Relaxed structures: In2AsSb

In In2AsSb, every In atom was replaced by Al or Ga. Each began in the structure of In2AsSb, and the atoms and the lattice relaxed within its symmetry.

In2AsSb (P3m1), relaxed in r2SCAN+D4 (VASP):
{"group": "P3m1", "cell": {"a": 4.452, "c": 7.338}, "sites": [["As", "1b", "1/3", "2/3", 0.6366], ["In", "1b", "1/3", "2/3", 0.9972], ["In", "1c", "2/3", "1/3", 0.5261], ["Sb", "1c", "2/3", "1/3", 0.1401]]}

Al2AsSb (P3m1), relaxed in r2SCAN+D4 (VASP):
{"group": "P3m1", "cell": {"a": 4.165, "c": 6.881}, "sites": [["Al", "1b", "1/3", "2/3", 0.9946], ["Al", "1c", "2/3", "1/3", 0.5282], ["As", "1b", "1/3", "2/3", 0.6363], ["Sb", "1c", "2/3", "1/3", 0.1409]]}

Ga2AsSb (P3m1), relaxed in r2SCAN+D4 (VASP):
{"group": "P3m1", "cell": {"a": 4.144, "c": 6.851}, "sites": [["As", "1b", "1/3", "2/3", 0.6381], ["Ga", "1b", "1/3", "2/3", 0.9966], ["Ga", "1c", "2/3", "1/3", 0.526], ["Sb", "1c", "2/3", "1/3", 0.1392]]}

Ga2AsSb (P3m1), held on the lattice of In2AsSb, relaxed in r2SCAN (VASP):
{"group": "P3m1", "cell": {"a": 4.469, "c": 7.364}, "sites": [["As", "1b", "1/3", "2/3", 0.6413], ["Ga", "1b", "1/3", "2/3", 0.9986], ["Ga", "1c", "2/3", "1/3", 0.5255], ["Sb", "1c", "2/3", "1/3", 0.1346]]}

Ga2AsSb (P3m1), held on the lattice of In2AsSb, relaxed in LDA (GPAW):
{"group": "P3m1", "cell": {"a": 4.387, "c": 7.227}, "sites": [["As", "1b", "1/3", "2/3", 0.6399], ["Ga", "1b", "1/3", "2/3", 0.9991], ["Ga", "1c", "2/3", "1/3", 0.5254], ["Sb", "1c", "2/3", "1/3", 0.1356]]}

Ga2AsSb (P3m1), held on the lattice of In2AsSb, relaxed in r2SCAN+D4 (VASP):
{"group": "P3m1", "cell": {"a": 4.452, "c": 7.337}, "sites": [["As", "1b", "1/3", "2/3", 0.6412], ["Ga", "1b", "1/3", "2/3", 0.9985], ["Ga", "1c", "2/3", "1/3", 0.5254], ["Sb", "1c", "2/3", "1/3", 0.1349]]}
